Relaxed structures: Ba2FeTaO6

Shear strain was applied to Ba2FeTaO6 between [001] and [110]. The strain is the decrease of the right angle between them, in hundredths of a radian. Only the atoms relaxed in the strained cells.

Ba2FeTaO6 (P4/mmm), +1.5% shear strain between [001] and [110], spin-polarized, relaxed in LDA (VASP) (doubtful):
{"group": "C2/m", "cell": {"a": 5.614, "b": 5.614, "c": 8.054, "beta": 90.86}, "sites": [["Ba", "4i", 0.0001, 0.5, 0.2274], ["Fe", "2a", 0, 0, 0], ["O", "4e", 0.25, 0.25, 0], ["O", "4f", 0.25, 0.25, 0.5], ["O", "4i", 0.0011, 0, 0.7436], ["Ta", "2c", 0, 0, 0.5]]}

Ba2FeTaO6 (P4/mmm), +3% shear strain between [001] and [110], spin-polarized, relaxed in LDA (VASP) (doubtful):
{"group": "C2/m", "cell": {"a": 5.615, "b": 5.614, "c": 8.055, "beta": 91.72}, "sites": [["Ba", "4i", 0.0002, 0.5, 0.2275], ["Fe", "2a", 0, 0, 0], ["O", "4e", 0.25, 0.25, 0], ["O", "4f", 0.25, 0.25, 0.5], ["O", "4i", 0.0021, 0, 0.7436], ["Ta", "2c", 0, 0, 0.5]]}

Ba2FeTaO6 (P4/mmm), +4.5% shear strain between [001] and [110], spin-polarized, relaxed in LDA (VASP) (doubtful):
{"group": "C2/m", "cell": {"a": 5.616, "b": 5.614, "c": 8.056, "beta": 92.58}, "sites": [["Ba", "4i", 0.0003, 0.5, 0.2275], ["Fe", "2a", 0, 0, 0], ["O", "4e", 0.25, 0.25, 0], ["O", "4f", 0.25, 0.25, 0.5], ["O", "4i", 0.0032, 0, 0.7436], ["Ta", "2c", 0, 0, 0.5]]}
